Relaxed structures: SrCa3O4

In SrCa3O4, one Sr atom in 8 was replaced by Rb, Y or Ba. All runs used one cell of 64 atoms, in which the atoms and the lattice relaxed.

SrCa3O4 (Pm-3m), relaxed in r2SCAN:
{"group": "Pm-3m", "cell": {"a": 4.901}, "sites": [["Ca", "3c", 0, 0.5, 0.5], ["O", "1b", 0.5, 0.5, 0.5], ["O", "3d", 0, 0, 0.5], ["Sr", "1a", 0, 0, 0]]}

SrCa3O4 (Pm-3m), relaxed in r2SCAN+D3(BJ):
{"group": "Pm-3m", "cell": {"a": 4.88}, "sites": [["Ca", "3c", 0, 0.5, 0.5], ["O", "1b", 0.5, 0.5, 0.5], ["O", "3d", 0, 0, 0.5], ["Sr", "1a", 0, 0, 0]]}

Rb substituting for Sr in SrCa3O4 (Pm-3m), 1 in 8, spin-polarized, relaxed in r2SCAN:
{"group": "Pm-3m", "cell": {"a": 9.822}, "sites": [["Ca", "12i", 0, 0.2503, 0.2503], ["Ca", "12j", 0.2499, 0.2499, 0.5], ["O", "6e", 0, 0, 0.2605], ["O", "6f", 0.2501, 0.5, 0.5], ["O", "8g", 0.2495, 0.2495, 0.2495], ["O", "12h", 0, 0.2506, 0.5], ["Rb", "1a", 0, 0, 0], ["Sr", "1b", 0.5, 0.5, 0.5], ["Sr", "3c", 0, 0.5, 0.5], ["Sr", "3d", 0, 0, 0.5]]}

Rb substituting for Sr in SrCa3O4 (Pm-3m), 1 in 8, spin-polarized, relaxed in PBEsol:
{"group": "Pm-3m", "cell": {"a": 9.76}, "sites": [["Ca", "12i", 0, 0.2503, 0.2503], ["Ca", "12j", 0.2499, 0.2499, 0.5], ["O", "6e", 0, 0, 0.2604], ["O", "6f", 0.2501, 0.5, 0.5], ["O", "8g", 0.2496, 0.2496, 0.2496], ["O", "12h", 0, 0.2507, 0.5], ["Rb", "1a", 0, 0, 0], ["Sr", "1b", 0.5, 0.5, 0.5], ["Sr", "3c", 0, 0.5, 0.5], ["Sr", "3d", 0, 0, 0.5]]}

Rb substituting for Sr in SrCa3O4 (Pm-3m), 1 in 8, spin-polarized, relaxed in r2SCAN+D3(BJ):
{"group": "Pm-3m", "cell": {"a": 9.779}, "sites": [["Ca", "12i", 0, 0.2503, 0.2503], ["Ca", "12j", 0.2499, 0.2499, 0.5], ["O", "6e", 0, 0, 0.2603], ["O", "6f", 0.2501, 0.5, 0.5], ["O", "8g", 0.2495, 0.2495, 0.2495], ["O", "12h", 0, 0.2506, 0.5], ["Rb", "1a", 0, 0, 0], ["Sr", "1b", 0.5, 0.5, 0.5], ["Sr", "3c", 0, 0.5, 0.5], ["Sr", "3d", 0, 0, 0.5]]}

Y substituting for Sr in SrCa3O4 (Pm-3m), 1 in 8, relaxed in r2SCAN:
{"group": "Pm-3m", "cell": {"a": 9.77}, "sites": [["Ca", "12i", 0, 0.2507, 0.2507], ["Ca", "12j", 0.2504, 0.2504, 0.5], ["O", "6e", 0, 0, 0.2364], ["O", "6f", 0.2498, 0.5, 0.5], ["O", "8g", 0.2495, 0.2495, 0.2495], ["O", "12h", 0, 0.2487, 0.5], ["Sr", "1b", 0.5, 0.5, 0.5], ["Sr", "3c", 0, 0.5, 0.5], ["Sr", "3d", 0, 0, 0.5], ["Y", "1a", 0, 0, 0]]}

Y substituting for Sr in SrCa3O4 (Pm-3m), 1 in 8, relaxed in PBEsol:
{"group": "Pm-3m", "cell": {"a": 9.709}, "sites": [["Ca", "12i", 0, 0.2507, 0.2507], ["Ca", "12j", 0.2504, 0.2504, 0.5], ["O", "6e", 0, 0, 0.2366], ["O", "6f", 0.2497, 0.5, 0.5], ["O", "8g", 0.2495, 0.2495, 0.2495], ["O", "12h", 0, 0.2487, 0.5], ["Sr", "1b", 0.5, 0.5, 0.5], ["Sr", "3c", 0, 0.5, 0.5], ["Sr", "3d", 0, 0, 0.5], ["Y", "1a", 0, 0, 0]]}

Y substituting for Sr in SrCa3O4 (Pm-3m), 1 in 8, relaxed in r2SCAN+D3(BJ):
{"group": "Pm-3m", "cell": {"a": 9.728}, "sites": [["Ca", "12i", 0, 0.2508, 0.2508], ["Ca", "12j", 0.2504, 0.2504, 0.5], ["O", "6e", 0, 0, 0.2367], ["O", "6f", 0.2498, 0.5, 0.5], ["O", "8g", 0.2495, 0.2495, 0.2495], ["O", "12h", 0, 0.2487, 0.5], ["Sr", "1b", 0.5, 0.5, 0.5], ["Sr", "3c", 0, 0.5, 0.5], ["Sr", "3d", 0, 0, 0.5], ["Y", "1a", 0, 0, 0]]}

Ba substituting for Sr in SrCa3O4 (Pm-3m), 1 in 8, relaxed in r2SCAN:
{"group": "Pm-3m", "cell": {"a": 9.838}, "sites": [["Ba", "1a", 0, 0, 0], ["Ca", "12i", 0, 0.2517, 0.2517], ["Ca", "12j", 0.2501, 0.2501, 0.5], ["O", "6e", 0, 0, 0.2574], ["O", "6f", 0.2501, 0.5, 0.5], ["O", "8g", 0.2501, 0.2501, 0.2501], ["O", "12h", 0, 0.251, 0.5], ["Sr", "1b", 0.5, 0.5, 0.5], ["Sr", "3c", 0, 0.5, 0.5], ["Sr", "3d", 0, 0, 0.5]]}

Ba substituting for Sr in SrCa3O4 (Pm-3m), 1 in 8, relaxed in PBEsol:
{"group": "Pm-3m", "cell": {"a": 9.777}, "sites": [["Ba", "1a", 0, 0, 0], ["Ca", "12i", 0, 0.2517, 0.2517], ["Ca", "12j", 0.2501, 0.2501, 0.5], ["O", "6e", 0, 0, 0.2572], ["O", "6f", 0.2501, 0.5, 0.5], ["O", "8g", 0.2501, 0.2501, 0.2501], ["O", "12h", 0, 0.2509, 0.5], ["Sr", "1b", 0.5, 0.5, 0.5], ["Sr", "3c", 0, 0.5, 0.5], ["Sr", "3d", 0, 0, 0.5]]}

Ba substituting for Sr in SrCa3O4 (Pm-3m), 1 in 8, relaxed in r2SCAN+D3(BJ):
{"group": "Pm-3m", "cell": {"a": 9.796}, "sites": [["Ba", "1a", 0, 0, 0], ["Ca", "12i", 0, 0.2517, 0.2517], ["Ca", "12j", 0.2501, 0.2501, 0.5], ["O", "6e", 0, 0, 0.2574], ["O", "6f", 0.2501, 0.5, 0.5], ["O", "8g", 0.2501, 0.2501, 0.2501], ["O", "12h", 0, 0.2509, 0.5], ["Sr", "1b", 0.5, 0.5, 0.5], ["Sr", "3c", 0, 0.5, 0.5], ["Sr", "3d", 0, 0, 0.5]]}
